Crystal record: PtAgSn2 (P-3m1)

This crystal was modelled from PtCuSn2 (P-3m1; itself made from SnCu by substitution) by replacing Cu by Ag.

PBE: plane-wave DFT (our DFT code), gave the structure
PET-OMat-S: machine-learned potential, relaxed for itself
optB86b-vdW: plane-wave DFT (VASP), relaxed for itself

Computing times, on virtual CPUs of a shared Intel Xeon (Granite Rapids) server
Method | k-points | One run
PBE (our DFT code) | 11×11×7 | 52 s on 1 CPU
optB86b-vdW (VASP) | 11×11×7 | not given
r2SCAN (VASP) | 11×11×7 | not given
PET-OMat-S | n/a | under 1 s on 1 CPU
One run is the wall time to compute the 4-atom cell from scratch, at fixed geometry with those k-points, plus any analysis of its bands, orbitals and charges, which differs between methods.

The density of states is a broadened average over interpolated bands, and can be 20% or more from the value at the Fermi level itself. The Fermi velocity is from interpolated bands, which at times puts it 10 to 20% too low.

The crystal is trigonal (P-3m1). Its primitive cell in JSON:
{"lattice_angstrom": [[4.2596, 0.0, 0.0], [-2.1298, 3.6889, 0.0], [0.0, 0.0, 5.7167]], "species": ["Ag", "Sn", "Sn", "Pt"], "fractional": [[0.0, 0.0, 0.5], [0.3333, 0.6667, 0.2201], [0.6667, 0.3333, 0.7799], [0.0, 0.0, 0.0]]}

Property | PBE | PET-OMat-S | optB86b-vdW
Formation energy (eV/atom) | −0.287 | −0.284 | −0.309
Volume per atom (Å³) | 22.46 | 22.66 | 21.75
Bulk modulus (GPa) | 79 | 67 | n/a
Density of states at E_F (states/eV per atom) | 0.40 | n/a | 0.39
Shear modulus (GPa) | 23 | 19 | n/a
Debye temperature from elasticity (K) | 180 | 165 | n/a
Highest phonon at Γ (cm⁻¹) | 161 | 169 | n/a
Mean Fermi velocity (10⁵ m/s) | 8.4 | n/a | 8.7

It has no band gap in PBE, and the states at the Fermi level are mainly Sn p.

At 0 K, PBE finds no imaginary vibration at the zone centre.